CuAlSiSe4 (Aem2)

CuAlSiSe4 was derived from CuAlSiSe4 (I-4; itself made from CuAlGeSe4 by substitution) by rearranging the Si and Cu atoms into a pattern of space group Aem2.

How was it computed?
Structure relaxed by PBE in a DFT program. Relaxed separately: the machine-learned potential PET-OMAD-S.

Computing times, on virtual CPUs of a shared Intel Xeon (Granite Rapids) server
Method | k-points | One run
PBE | 5×5×4 | 4.7 min on 1 CPU
r2SCAN | 5×5×4 | 5 min on 1 CPU
PET-OMAD-S | n/a | under 1 s on 1 CPU
One run is the wall time to compute the 14-atom cell from scratch, at fixed geometry with those k-points, plus any analysis of its bands, orbitals and charges, which differs between methods.

The density of states is a broadened average over interpolated bands, and can be 20% or more from the value at the Fermi level itself.

Where are the atoms?
The crystal is orthorhombic, Aem2 (No. 39), with a = 7.781 Å, b = 7.839 Å, c = 10.830 Å. Its sites are Al 4c (0.257, 1/4, 0.2490); Si 4a (0, 0, 0.4863); Cu 4b (1/2, 0, 0.0145); Se 8d (0.246, 0.013, 0.8705), 4c (0.013, 1/4, 0.6182), 4c (0.515, 1/4, 0.1410).

What does the calculation predict?
Property | Method and value
Formation energy (eV/atom) | PBE gives −0.434, PET-OMAD-S gives −0.421
Volume per atom (Å³) | PBE gives 23.59, PET-OMAD-S gives 22.05
Bulk modulus (GPa) | PET-OMAD-S gives 43
Density of states within 0.4 eV of E_F (states/eV per atom) | PBE gives 0.20

It has no band gap in PBE, and the states at the Fermi level are mainly Se p and Cu d.

What is known of its stability?
At 0 K, PET-OMAD-S finds no imaginary vibration in a supercell of 56 atoms. In PBE another ordering, of space group I-4, lies 103 meV/atom lower.